Relaxed structures: Cd4Zn4S5Te3

One point defect at a time was put into Cd4Zn4S5Te3: Zn vacancy (next to 3 S and 1 Te); Zn vacancy (next to 4 Te); Te vacancy (next to 4 Zn). The perfect cell has 48 atoms. Its lattice was held, and the atoms relaxed.

A neutral Zn vacancy (next to 3 S and 1 Te) in Cd4Zn4S5Te3 (P3m1), 48-atom cell, spin-polarized, relaxed in r2SCAN:
{"group": "P31m", "cell": {"a": 7.219, "c": 27.421}, "sites": [["Cd", "3c", 0, 0.3332, 0.2714], ["Cd", "3c", 0, 0.3333, 0.6269], ["Cd", "3c", 0, 0.665, 0.9856], ["Cd", "3c", 0, 0.6676, 0.5024], ["S", "1a", 0, 0, 0.4696], ["S", "2b", "1/3", "2/3", 0.4701], ["S", "3c", 0, 0.3311, 0.9564], ["S", "3c", 0, 0.3335, 0.3623], ["S", "3c", 0, 0.3764, 0.7171], ["S", "3c", 0, 0.6692, 0.5935], ["Te", "1a", 0, 0, 0.2212], ["Te", "1a", 0, 0, 0.8264], ["Te", "2b", "1/3", "2/3", 0.2214], ["Te", "2b", "1/3", "2/3", 0.8369], ["Te", "3c", 0, 0.6662, 0.09], ["Zn", "1a", 0, 0, 0.1251], ["Zn", "1a", 0, 0, 0.3862], ["Zn", "2b", "1/3", "2/3", 0.1255], ["Zn", "2b", "1/3", "2/3", 0.3866], ["Zn", "2b", "1/3", "2/3", 0.7364], ["Zn", "3c", 0, 0.3193, 0.8709]]}

A neutral Zn vacancy (next to 3 S and 1 Te) in Cd4Zn4S5Te3 (P3m1), 48-atom cell, spin-polarized, relaxed in PBEsol:
{"group": "P31m", "cell": {"a": 7.154, "c": 27.215}, "sites": [["Cd", "3c", 0, 0.333, 0.2717], ["Cd", "3c", 0, 0.3334, 0.6274], ["Cd", "3c", 0, 0.6647, 0.9854], ["Cd", "3c", 0, 0.6675, 0.5029], ["S", "1a", 0, 0, 0.4701], ["S", "2b", "1/3", "2/3", 0.4706], ["S", "3c", 0, 0.3308, 0.9559], ["S", "3c", 0, 0.3335, 0.3626], ["S", "3c", 0, 0.3697, 0.7178], ["S", "3c", 0, 0.669, 0.594], ["Te", "1a", 0, 0, 0.2212], ["Te", "1a", 0, 0, 0.8239], ["Te", "2b", "1/3", "2/3", 0.2215], ["Te", "2b", "1/3", "2/3", 0.836], ["Te", "3c", 0, 0.6661, 0.0896], ["Zn", "1a", 0, 0, 0.1251], ["Zn", "1a", 0, 0, 0.3863], ["Zn", "2b", "1/3", "2/3", 0.1256], ["Zn", "2b", "1/3", "2/3", 0.3867], ["Zn", "2b", "1/3", "2/3", 0.7355], ["Zn", "3c", 0, 0.3174, 0.8704]]}

A neutral Zn vacancy (next to 4 Te) in Cd4Zn4S5Te3 (P3m1), 48-atom cell, spin-polarized, relaxed in r2SCAN:
{"group": "P31m", "cell": {"a": 7.219, "c": 27.421}, "sites": [["Cd", "3c", 0, 0.3183, 0.2692], ["Cd", "3c", 0, 0.3332, 0.6239], ["Cd", "3c", 0, 0.6652, 0.9909], ["Cd", "3c", 0, 0.6663, 0.4998], ["S", "1a", 0, 0, 0.4694], ["S", "2b", "1/3", "2/3", 0.4689], ["S", "3c", 0, 0.333, 0.3615], ["S", "3c", 0, 0.3332, 0.7169], ["S", "3c", 0, 0.3333, 0.9577], ["S", "3c", 0, 0.6665, 0.5925], ["Te", "1a", 0, 0, 0.2138], ["Te", "1a", 0, 0, 0.837], ["Te", "2b", "1/3", "2/3", 0.2204], ["Te", "2b", "1/3", "2/3", 0.8368], ["Te", "3c", 0, 0.697, 0.093], ["Zn", "1a", 0, 0, 0.3846], ["Zn", "1a", 0, 0, 0.7404], ["Zn", "2b", "1/3", "2/3", 0.1202], ["Zn", "2b", "1/3", "2/3", 0.384], ["Zn", "2b", "1/3", "2/3", 0.7402], ["Zn", "3c", 0, 0.3337, 0.874]]}

A neutral Zn vacancy (next to 4 Te) in Cd4Zn4S5Te3 (P3m1), 48-atom cell, spin-polarized, relaxed in PBEsol:
{"group": "P31m", "cell": {"a": 7.154, "c": 27.215}, "sites": [["Cd", "3c", 0, 0.3157, 0.2686], ["Cd", "3c", 0, 0.3331, 0.6239], ["Cd", "3c", 0, 0.666, 0.992], ["Cd", "3c", 0, 0.6661, 0.4997], ["S", "1a", 0, 0, 0.4692], ["S", "2b", "1/3", "2/3", 0.4685], ["S", "3c", 0, 0.3323, 0.3608], ["S", "3c", 0, 0.3332, 0.717], ["S", "3c", 0, 0.3341, 0.9587], ["S", "3c", 0, 0.6664, 0.5924], ["Te", "1a", 0, 0, 0.2112], ["Te", "1a", 0, 0, 0.8373], ["Te", "2b", "1/3", "2/3", 0.22], ["Te", "2b", "1/3", "2/3", 0.8369], ["Te", "3c", 0, 0.7044, 0.0941], ["Zn", "1a", 0, 0, 0.3841], ["Zn", "1a", 0, 0, 0.7404], ["Zn", "2b", "1/3", "2/3", 0.1198], ["Zn", "2b", "1/3", "2/3", 0.3831], ["Zn", "2b", "1/3", "2/3", 0.7401], ["Zn", "3c", 0, 0.334, 0.8748]]}

A neutral Te vacancy (next to 4 Zn) in Cd4Zn4S5Te3 (P3m1), 48-atom cell, spin-polarized, relaxed in r2SCAN:
{"group": "P31m", "cell": {"a": 7.219, "c": 27.421}, "sites": [["Cd", "3c", 0, 0.3313, 0.2696], ["Cd", "3c", 0, 0.3351, 0.6257], ["Cd", "3c", 0, 0.6622, 0.9851], ["Cd", "3c", 0, 0.6664, 0.501], ["S", "1a", 0, 0, 0.4705], ["S", "2b", "1/3", "2/3", 0.4703], ["S", "3c", 0, 0.3256, 0.9534], ["S", "3c", 0, 0.3267, 0.7195], ["S", "3c", 0, 0.3329, 0.3623], ["S", "3c", 0, 0.6671, 0.5943], ["Te", "1a", 0, 0, 0.22], ["Te", "2b", "1/3", "2/3", 0.2216], ["Te", "2b", "1/3", "2/3", 0.8414], ["Te", "3c", 0, 0.6644, 0.089], ["Zn", "1a", 0, 0, 0.1234], ["Zn", "1a", 0, 0, 0.3852], ["Zn", "1a", 0, 0, 0.728], ["Zn", "2b", "1/3", "2/3", 0.1255], ["Zn", "2b", "1/3", "2/3", 0.3849], ["Zn", "2b", "1/3", "2/3", 0.7473], ["Zn", "3c", 0, 0.2456, 0.8688]]}

A neutral Te vacancy (next to 4 Zn) in Cd4Zn4S5Te3 (P3m1), 48-atom cell, spin-polarized, relaxed in PBEsol:
{"group": "P31m", "cell": {"a": 7.154, "c": 27.215}, "sites": [["Cd", "3c", 0, 0.3312, 0.2704], ["Cd", "3c", 0, 0.3349, 0.6262], ["Cd", "3c", 0, 0.6623, 0.9841], ["Cd", "3c", 0, 0.6664, 0.5017], ["S", "1a", 0, 0, 0.4708], ["S", "2b", "1/3", "2/3", 0.4706], ["S", "3c", 0, 0.3259, 0.953], ["S", "3c", 0, 0.3284, 0.72], ["S", "3c", 0, 0.3329, 0.3624], ["S", "3c", 0, 0.667, 0.5948], ["Te", "1a", 0, 0, 0.2197], ["Te", "2b", "1/3", "2/3", 0.2213], ["Te", "2b", "1/3", "2/3", 0.842], ["Te", "3c", 0, 0.6642, 0.0882], ["Zn", "1a", 0, 0, 0.1229], ["Zn", "1a", 0, 0, 0.3855], ["Zn", "1a", 0, 0, 0.7282], ["Zn", "2b", "1/3", "2/3", 0.1251], ["Zn", "2b", "1/3", "2/3", 0.3852], ["Zn", "2b", "1/3", "2/3", 0.747], ["Zn", "3c", 0, 0.244, 0.8679]]}
